Relaxed structures from a DFT study of Nb on Ge's site in GeSi (F-43m)

They can include metastable forms and reference structures, such as a clean host or a free molecule. Learned potentials proposed many of the starting structures, and made any amorphous part.

A periodic cell (Ge26NbSi27, charge -3), relaxed in DD-RSH-CAM:
54
Lattice="-8.3202 0 8.3202 0 8.3202 8.3202 -8.3202 8.3202 0" pbc="T T T"
Ge -2.759 5.536 2.78
Ge -8.288 11.079 2.789
Si -6.922 6.917 4.147
Si -4.149 4.149 4.171
Si -9.698 9.699 4.15
Ge -8.314 8.292 5.54
Ge -5.536 5.536 5.564
Ge -11.089 11.056 5.555
Ge -8.295 13.838 5.583
Si -6.917 4.134 6.939
Si -9.705 6.906 6.935
Si -4.122 6.918 6.95
Si -12.495 9.695 6.944
Si -6.916 9.686 6.934
Si -9.702 12.45 6.94
Nb -8.322 0.091 8.317
Ge -8.312 5.511 8.328
Ge -11.101 8.291 8.325
Ge -5.521 8.295 8.334
Ge -8.311 11.06 8.329
Ge -5.575 13.852 8.31
Ge -13.849 11.078 8.358
Ge -11.045 13.849 8.35
Si -9.704 4.134 9.719
Si -12.495 6.916 9.714
Si -6.921 6.91 9.72
Si -9.708 9.686 9.722
Si -4.128 9.7 9.715
Si -12.47 12.49 9.69
Si -6.923 12.454 9.717
Si -9.632 15.25 9.666
Si -15.205 9.714 9.759
Ge -13.838 8.329 11.122
Ge -8.308 8.296 11.118
Ge -11.091 11.098 11.105
Ge -5.533 11.063 11.104
Ge -8.327 13.845 11.078
Ge -13.836 13.856 11.121
Ge -11.04 16.595 11.061
Si -9.694 6.918 12.515
Si -12.467 9.704 12.493
Si -6.924 9.704 12.508
Si -15.267 12.487 12.483
Si -9.686 12.495 12.485
Si -12.478 15.327 12.484
Ge -11.116 13.861 13.849
Ge -11.095 8.329 13.866
Ge -13.856 11.097 13.869
Ge -8.335 11.098 13.856
Ge -13.904 16.595 13.918
Si -9.752 9.757 15.204
Si -12.483 12.496 15.279
Si -15.31 15.248 15.313
Ge -11.105 11.096 16.619

A periodic cell (Ge26NbSi27, charge -2, net moment 1 μB), relaxed in DD-RSH-CAM:
54
Lattice="-8.3202 0 8.3202 0 8.3202 8.3202 -8.3202 8.3202 0" pbc="T T T"
Ge -2.767 5.54 2.778
Ge -8.309 11.091 2.805
Si -4.152 4.154 4.168
Si -6.917 6.933 4.15
Si -9.704 9.691 4.155
Ge -8.311 8.3 5.546
Ge -5.539 5.541 5.557
Ge -11.092 11.059 5.555
Ge -8.321 13.843 5.561
Si -6.923 4.142 6.937
Si -9.7 6.918 6.937
Si -4.136 6.93 6.94
Si -12.49 9.691 6.94
Si -6.92 9.697 6.938
Si -9.705 12.462 6.939
Nb -8.303 0.034 8.329
Ge -8.313 5.519 8.329
Ge -11.092 8.3 8.327
Ge -5.53 8.3 8.332
Ge -13.856 11.073 8.34
Ge -8.311 11.073 8.33
Ge -2.771 11.074 8.312
Ge -11.083 13.838 8.335
Ge -5.536 13.838 8.318
Si -9.705 4.141 9.717
Si -12.489 6.932 9.715
Si -6.924 6.918 9.72
Si -9.702 9.697 9.72
Si -4.134 9.694 9.718
Si -12.488 12.478 9.694
Si -6.919 12.468 9.717
Si -9.669 15.2 9.681
Si -15.223 9.752 9.773
Ge -13.84 8.347 11.113
Ge -8.312 8.299 11.113
Ge -11.086 11.101 11.101
Ge -5.534 11.062 11.102
Ge -8.309 13.848 11.094
Ge -13.846 13.857 11.118
Ge -11.052 16.59 11.07
Si -9.709 6.933 12.505
Si -12.468 9.717 12.491
Si -6.922 9.694 12.504
Si -15.267 12.489 12.49
Si -9.679 12.493 12.485
Si -12.474 15.305 12.488
Ge -11.099 8.347 13.87
Ge -13.857 11.099 13.875
Ge -8.323 11.093 13.851
Ge -11.098 13.859 13.858
Ge -13.893 16.59 13.91
Si -9.719 9.753 15.209
Si -12.455 12.479 15.277
Si -15.278 15.19 15.289
